Relaxed structures: Sb4Se3Te3

The amount of Cl in Sb4Se3Te3 was varied, by putting it in place of one Se atom (site 1 of 3) in cells of 40 and 20 atoms. In each cell the atoms and the lattice relaxed.

Sb4Se3Te3 (Pm), relaxed in rev-vdW-DF2 (CP2K):
{"group": "Pm", "cell": {"a": 7.385, "b": 4.259, "c": 10.082, "beta": 103.97}, "sites": [["Sb", "1a", 0.3918, 0, 0.2021], ["Sb", "1a", 0.59, 0, 0.7818], ["Sb", "1b", 0.1031, 0.5, 0.7938], ["Sb", "1b", 0.9145, 0.5, 0.2163], ["Se", "1a", 0.2178, 0, 0.6325], ["Se", "1b", 0.286, 0.5, 0.3649], ["Se", "1b", 0.7059, 0.5, 0.6319], ["Te", "1a", 0.795, 0, 0.3879], ["Te", "1a", 0.9971, 0, 0.9911], ["Te", "1b", 0.4987, 0.5, 0.9977]]}

Cl substituting for Se (site 1 of 3) in Sb4Se3Te3 (Pm), 8.33% Cl, relaxed in PBE+D3(BJ) (VASP):
40
Lattice="4.8296 0 9.6968 -7.2269 8.3491 -0.0092 -7.2269 -8.3491 -0.0092" pbc="T T T"
Sb -4.852 -4.175 1.975
Sb -8.384 -2.08 1.972
Sb -12.063 0 2.014
Sb -4.884 0 1.978
Sb -8.384 2.08 1.972
Sb -4.852 4.175 1.975
Sb -1.186 -2.061 2.071
Sb -1.186 2.061 2.071
Se -6.034 -6.27 3.481
Se -6.035 -2.091 3.469
Se -6.035 2.091 3.469
Se -6.034 6.27 3.481
Te -2.419 -4.182 3.718
Te -9.621 0 3.708
Te -2.419 4.182 3.718
Te -2.412 0 3.773
Se -7.21 -4.174 6.13
Se -7.148 0 6.096
Se -7.21 4.174 6.13
Se -3.618 -6.283 6.171
Se -3.633 -2.119 6.181
Cl 0.106 0 6.226
Se -3.633 2.119 6.181
Se -3.618 6.283 6.171
Sb -4.859 -4.193 7.624
Sb -8.373 -2.058 7.588
Sb -4.81 0 7.631
Sb -8.373 2.058 7.588
Sb -4.859 4.193 7.624
Sb -1.239 -2.213 7.724
Sb 2.532 0 7.729
Sb -1.239 2.213 7.724
Te -2.398 -4.201 9.563
Te -6.017 -2.084 9.65
Te -9.602 0 9.569
Te -2.392 0 9.621
Te -6.017 2.084 9.65
Te -2.398 4.201 9.563
Te 1.21 -2.088 9.684
Te 1.21 2.088 9.684

Cl substituting for Se (site 1 of 3) in Sb4Se3Te3 (Pm), 8.33% Cl, relaxed in rev-vdW-DF2 (CP2K):
40
Lattice="4.9555 0 9.822 -7.3628 8.6213 -0.0354 -7.3628 -8.6213 -0.0354" pbc="T T T"
Sb -4.939 -4.314 1.978
Sb -8.51 -2.148 1.995
Sb -12.278 0 2.024
Sb -4.969 0 1.987
Sb -8.51 2.148 1.995
Sb -4.939 4.314 1.978
Sb -1.177 -2.135 2.159
Sb -1.177 2.135 2.159
Se -6.127 -6.461 3.536
Se -6.145 -2.151 3.502
Se -6.145 2.151 3.502
Se -6.127 6.461 3.536
Te -9.803 0 3.716
Te -2.455 -4.313 3.754
Te -2.452 0 3.819
Te -2.455 4.313 3.754
Se -7.264 0 6.127
Se -3.668 -6.479 6.212
Se -7.313 -4.32 6.168
Se -3.698 -2.177 6.22
Se -3.698 2.177 6.22
Se -7.313 4.32 6.168
Se -3.668 6.479 6.212
Cl 0.1 0 6.25
Sb -8.497 -2.136 7.645
Sb -8.497 2.136 7.645
Sb -4.922 -4.318 7.662
Sb -4.884 0 7.66
Sb -4.922 4.318 7.662
Sb -1.214 -2.275 7.82
Sb 2.611 0 7.798
Sb -1.214 2.275 7.82
Te -2.401 -4.316 9.633
Te -9.778 0 9.581
Te -2.401 4.316 9.633
Te -6.108 -2.15 9.737
Te -2.403 0 9.704
Te -6.108 2.15 9.737
Te 1.263 -2.159 9.785
Te 1.263 2.159 9.785

Cl substituting for Se (site 1 of 3) in Sb4Se3Te3 (Pm), 16.7% Cl, relaxed in PBE+D3(BJ) (VASP):
20
Lattice="0 -8.5317 0 7.1966 -4.2658 0.0406 -2.3466 4.2658 9.4765" pbc="T T T"
Sb 6.053 -10.632 2.022
Sb 6.053 -6.432 2.022
Sb 2.369 -4.266 1.996
Sb 2.39 -8.532 2.055
Se 1.213 -6.376 3.442
Se 1.213 -2.156 3.442
Te 4.814 -8.532 3.737
Te 4.838 -4.266 3.686
Se 3.6 -6.424 6.041
Se 0.031 -4.266 5.993
Se 3.6 -2.108 6.041
Cl 0.152 0 5.995
Sb 2.419 -4.266 7.526
Sb -1.198 -2.203 7.457
Sb -1.198 2.203 7.457
Sb 2.468 0 7.556
Te 4.86 -8.532 9.337
Te 4.86 -4.266 9.416
Te 1.233 -6.38 9.474
Te 1.233 -2.152 9.474

Cl substituting for Se (site 1 of 3) in Sb4Se3Te3 (Pm), 16.7% Cl, relaxed in rev-vdW-DF2 (CP2K):
20
Lattice="0 -8.7307 0 7.4047 -4.3653 0.0319 -2.4263 4.3653 9.5536" pbc="T T T"
Sb 2.446 -4.365 2.004
Sb 6.241 -10.88 2.084
Sb 2.469 -8.731 2.091
Sb 6.241 -6.581 2.084
Se 1.236 -6.542 3.497
Se 1.236 -2.188 3.497
Te 4.961 -4.365 3.719
Te 4.947 -8.731 3.783
Se 0.034 -4.365 6.024
Cl 0.101 0 6.013
Se 3.693 -6.566 6.061
Se 3.693 -2.165 6.061
Sb -1.228 -2.251 7.524
Sb -1.228 2.251 7.524
Sb 2.491 -4.365 7.551
Sb 2.536 0 7.583
Te 4.975 -8.731 9.359
Te 1.256 -6.538 9.534
Te 4.979 -4.365 9.465
Te 1.256 -2.193 9.534
